Relaxed structures: NbWTe4

In NbWTe4, one W atom in 6 was replaced by In, Ta or Bi. All runs used one cell of 36 atoms, in which the atoms and the lattice relaxed.

NbWTe4 (P-3m1), relaxed in r2SCAN+rVV10:
{"group": "P-3m1", "cell": {"a": 3.611, "c": 28.174}, "sites": [["Nb", "2d", "1/3", "2/3", 0.374], ["Te", "2d", "1/3", "2/3", 0.0618], ["Te", "2d", "1/3", "2/3", 0.1875], ["Te", "2d", "1/3", "2/3", 0.5604], ["Te", "2d", "1/3", "2/3", 0.6916], ["W", "2d", "1/3", "2/3", 0.8753]]}

NbWTe4 (P-3m1), relaxed in rVV10:
{"group": "P-3m1", "cell": {"a": 3.663, "c": 28.275}, "sites": [["Nb", "2d", "1/3", "2/3", 0.6259], ["Te", "2d", "1/3", "2/3", 0.3077], ["Te", "2d", "1/3", "2/3", 0.4405], ["Te", "2d", "1/3", "2/3", 0.8114], ["Te", "2d", "1/3", "2/3", 0.9391], ["W", "2d", "1/3", "2/3", 0.1248]]}

In substituting for W in NbWTe4 (P-3m1), 1 in 6, relaxed in r2SCAN+rVV10:
{"group": "P31m", "cell": {"a": 6.345, "c": 28.035}, "sites": [["In", "1a", 0, 0, 0.1239], ["Nb", "1a", 0, 0, 0.6257], ["Nb", "2b", "1/3", "2/3", 0.6257], ["Nb", "3c", 0, 0.6667, 0.3745], ["Te", "1a", 0, 0, 0.3092], ["Te", "1a", 0, 0, 0.4398], ["Te", "1a", 0, 0, 0.8115], ["Te", "1a", 0, 0, 0.9373], ["Te", "2b", "1/3", "2/3", 0.3096], ["Te", "2b", "1/3", "2/3", 0.4399], ["Te", "2b", "1/3", "2/3", 0.8119], ["Te", "2b", "1/3", "2/3", 0.9365], ["Te", "3c", 0, 0.6322, 0.0597], ["Te", "3c", 0, 0.6359, 0.1912], ["Te", "3c", 0, 0.6666, 0.691], ["Te", "3c", 0, 0.6667, 0.5605], ["W", "2b", "1/3", "2/3", 0.1261], ["W", "3c", 0, 0.6682, 0.8742]]}

In substituting for W in NbWTe4 (P-3m1), 1 in 6, relaxed in rVV10:
{"group": "P31m", "cell": {"a": 6.449, "c": 28.033}, "sites": [["In", "1a", 0, 0, 0.1236], ["Nb", "1a", 0, 0, 0.6257], ["Nb", "2b", "1/3", "2/3", 0.6257], ["Nb", "3c", 0, 0.6673, 0.3744], ["Te", "1a", 0, 0, 0.3081], ["Te", "1a", 0, 0, 0.4407], ["Te", "1a", 0, 0, 0.8106], ["Te", "1a", 0, 0, 0.9386], ["Te", "2b", "1/3", "2/3", 0.3088], ["Te", "2b", "1/3", "2/3", 0.4407], ["Te", "2b", "1/3", "2/3", 0.811], ["Te", "2b", "1/3", "2/3", 0.9377], ["Te", "3c", 0, 0.6298, 0.0584], ["Te", "3c", 0, 0.6345, 0.1923], ["Te", "3c", 0, 0.6666, 0.6918], ["Te", "3c", 0, 0.6667, 0.5596], ["W", "2b", "1/3", "2/3", 0.1261], ["W", "3c", 0, 0.6683, 0.8743]]}

Ta substituting for W in NbWTe4 (P-3m1), 1 in 6, relaxed in r2SCAN+rVV10:
{"group": "P31m", "cell": {"a": 6.277, "c": 28.064}, "sites": [["Nb", "1a", 0, 0, 0.3739], ["Nb", "2b", "1/3", "2/3", 0.3739], ["Nb", "3c", 0, 0.3332, 0.6262], ["Ta", "1a", 0, 0, 0.876], ["Te", "1a", 0, 0, 0.0611], ["Te", "1a", 0, 0, 0.1867], ["Te", "1a", 0, 0, 0.5604], ["Te", "1a", 0, 0, 0.6919], ["Te", "2b", "1/3", "2/3", 0.061], ["Te", "2b", "1/3", "2/3", 0.187], ["Te", "2b", "1/3", "2/3", 0.5604], ["Te", "2b", "1/3", "2/3", 0.6918], ["Te", "3c", 0, 0.3333, 0.3082], ["Te", "3c", 0, 0.3334, 0.4396], ["Te", "3c", 0, 0.3388, 0.9396], ["Te", "3c", 0, 0.3389, 0.8124], ["W", "2b", "1/3", "2/3", 0.876], ["W", "3c", 0, 0.3343, 0.124]]}

Ta substituting for W in NbWTe4 (P-3m1), 1 in 6, relaxed in rVV10:
{"group": "P31m", "cell": {"a": 6.368, "c": 28.141}, "sites": [["Nb", "1a", 0, 0, 0.3739], ["Nb", "2b", "1/3", "2/3", 0.3739], ["Nb", "3c", 0, 0.3334, 0.6259], ["Ta", "1a", 0, 0, 0.8759], ["Te", "1a", 0, 0, 0.0599], ["Te", "1a", 0, 0, 0.1886], ["Te", "1a", 0, 0, 0.5594], ["Te", "1a", 0, 0, 0.6925], ["Te", "2b", "1/3", "2/3", 0.0606], ["Te", "2b", "1/3", "2/3", 0.188], ["Te", "2b", "1/3", "2/3", 0.5593], ["Te", "2b", "1/3", "2/3", 0.6924], ["Te", "3c", 0, 0.3333, 0.4403], ["Te", "3c", 0, 0.3333, 0.3074], ["Te", "3c", 0, 0.3384, 0.9405], ["Te", "3c", 0, 0.3388, 0.8114], ["W", "2b", "1/3", "2/3", 0.876], ["W", "3c", 0, 0.3312, 0.1243]]}

Bi substituting for W in NbWTe4 (P-3m1), 1 in 6, relaxed in r2SCAN+rVV10:
{"group": "P31m", "cell": {"a": 6.386, "c": 27.971}, "sites": [["Bi", "1a", 0, 0, 0.1246], ["Nb", "1a", 0, 0, 0.6258], ["Nb", "2b", "1/3", "2/3", 0.6258], ["Nb", "3c", 0, 0.6672, 0.3746], ["Te", "1a", 0, 0, 0.309], ["Te", "1a", 0, 0, 0.4397], ["Te", "1a", 0, 0, 0.8121], ["Te", "1a", 0, 0, 0.9375], ["Te", "2b", "1/3", "2/3", 0.3098], ["Te", "2b", "1/3", "2/3", 0.4397], ["Te", "2b", "1/3", "2/3", 0.8123], ["Te", "2b", "1/3", "2/3", 0.9367], ["Te", "3c", 0, 0.6235, 0.0588], ["Te", "3c", 0, 0.6238, 0.1911], ["Te", "3c", 0, 0.6666, 0.5607], ["Te", "3c", 0, 0.6667, 0.6909], ["W", "2b", "1/3", "2/3", 0.1252], ["W", "3c", 0, 0.668, 0.8746]]}

Bi substituting for W in NbWTe4 (P-3m1), 1 in 6, relaxed in rVV10:
{"group": "P31m", "cell": {"a": 6.486, "c": 27.968}, "sites": [["Bi", "1a", 0, 0, 0.1246], ["Nb", "1a", 0, 0, 0.6258], ["Nb", "2b", "1/3", "2/3", 0.6258], ["Nb", "3c", 0, 0.6678, 0.3747], ["Te", "1a", 0, 0, 0.3081], ["Te", "1a", 0, 0, 0.4408], ["Te", "1a", 0, 0, 0.8109], ["Te", "1a", 0, 0, 0.9387], ["Te", "2b", "1/3", "2/3", 0.3093], ["Te", "2b", "1/3", "2/3", 0.4406], ["Te", "2b", "1/3", "2/3", 0.8112], ["Te", "2b", "1/3", "2/3", 0.9376], ["Te", "3c", 0, 0.6229, 0.1923], ["Te", "3c", 0, 0.6233, 0.0575], ["Te", "3c", 0, 0.6666, 0.5599], ["Te", "3c", 0, 0.6666, 0.6918], ["W", "2b", "1/3", "2/3", 0.125], ["W", "3c", 0, 0.6681, 0.8745]]}
